Tetragonal PtGe4S3Te2 from first principles

PtGe4S3Te2 was built from SnGe4Se3Te2 (I4mm; itself made from GeSe by substitution) by replacing Se by S, then replacing Sn by Pt.

We optimised the atoms and lattice with plane-wave r2SCAN in our DFT code, keeping the symmetry. For comparison we relaxed it with PBEsol (our DFT code) and the machine-learned potential SevenNet-0.

Computing times, on virtual CPUs of a shared AMD EPYC server
Method | k-points | One run
r2SCAN (our DFT code) | 8×8×8 | 2.4 min on 1 CPU
r2SCAN (VASP) | 8×8×8 | not given
PBEsol (our DFT code) | 8×8×8 | 78 s on 1 CPU
rSCAN (VASP) | 8×8×8 | not given
HSE06 (our DFT code) | 5×5×5 | 95 s on 4 CPUs
SevenNet-0 | n/a | under 1 s on 1 CPU
One run is the wall time to compute the 10-atom cell from scratch, at fixed geometry with those k-points, plus any analysis of its bands, orbitals and charges, which differs between methods.

A machine-learned potential finds that this structure, once disturbed, distorts and gains at least 134 meV per atom. The formation energy's elemental references include the S8 molecule. The density of states is a broadened average over interpolated bands, and can be 20% or more from the value at the Fermi level itself.

The crystal is tetragonal (I4mm). Its primitive cell in fractional coordinates:
a, b, c = 3.866, 3.866, 15.138 Å; α, β, γ = 97.34°, 97.34°, 90°
Ge 0.9864 0.9864 0.9728
Ge 0.7958 0.7958 0.5915
Ge 0.207 0.207 0.4141
Ge 0.5798 0.5798 0.1597
S 0.9058 0.9058 0.8117
S 0.7157 0.7157 0.4314
S 0.4804 0.4804 0.9608
Pt 0.4022 0.4022 0.8043
Te 0.3142 0.3142 0.6283
Te 0.1127 0.1127 0.2255

At 0 K, PBEsol finds it unstable, with imaginary vibration at the zone centre (down to 133i cm⁻¹).

Method | Formation energy (eV/atom) | Volume per atom (Å³) | Density of states at E_F (states/eV per atom) | Highest phonon at Γ (cm⁻¹)
r2SCAN | 0.010 | 22.26 | 0.32 | n/a
PBEsol | −0.066 | 21.27 | 0.32 | 298
SevenNet-0 | −0.095 | 23.58 | n/a | 336

It has no band gap in r2SCAN.